Relaxed structures: Sn

Films of Sn with (100) faces were cut to different thicknesses. Each has the bulk's composition, and bare surfaces. The in-plane lattice was held at the bulk's, and all atoms relaxed.

The (100) surface of Sn (I41/amd), 8.7 Å film, relaxed in PBEsol (GPAW):
6
Lattice="3.1606 0 0 0 5.8112 0 0 0 18.8255" pbc="T T F"
Sn 1.699 0 6.629
Sn 2.251 2.906 6.629
Sn 0.027 0 9.413
Sn 0.764 2.906 9.413
Sn 1.699 0 12.196
Sn 2.251 2.906 12.196

The (100) surface of Sn (I41/amd), 11.7 Å film, relaxed in PBEsol (GPAW):
8
Lattice="3.1606 0 0 0 5.8112 0 0 0 21.7382" pbc="T T F"
Sn 2.539 0 6.451
Sn 1.412 2.906 6.451
Sn 3.022 0 9.383
Sn 0.929 2.906 9.383
Sn 2.509 0 12.355
Sn 1.442 2.906 12.355
Sn 2.992 0 15.287
Sn 0.959 2.906 15.287

The (100) surface of Sn (I41/amd), 14.6 Å film, relaxed in PBEsol (GPAW):
10
Lattice="3.1606 0 0 0 5.8112 0 0 0 24.651" pbc="T T F"
Sn 2.504 0 6.406
Sn 1.447 2.906 6.406
Sn 3.02 0 9.373
Sn 0.931 2.906 9.373
Sn 2.392 0 12.325
Sn 1.559 2.906 12.325
Sn 3.02 0 15.277
Sn 0.931 2.906 15.277
Sn 2.504 0 18.245
Sn 1.447 2.906 18.245

The (100) surface of Sn (I41/amd), 17.5 Å film, relaxed in PBEsol (GPAW):
12
Lattice="3.1606 0 0 0 5.8112 0 0 0 27.5637" pbc="T T F"
Sn 2.526 0 6.418
Sn 1.425 2.906 6.418
Sn 3.083 0 9.35
Sn 0.867 2.906 9.35
Sn 2.438 0 12.321
Sn 1.513 2.906 12.321
Sn 3.093 0 15.243
Sn 0.858 2.906 15.243
Sn 2.448 0 18.214
Sn 1.503 2.906 18.214
Sn 3.005 0 21.145
Sn 0.945 2.906 21.145
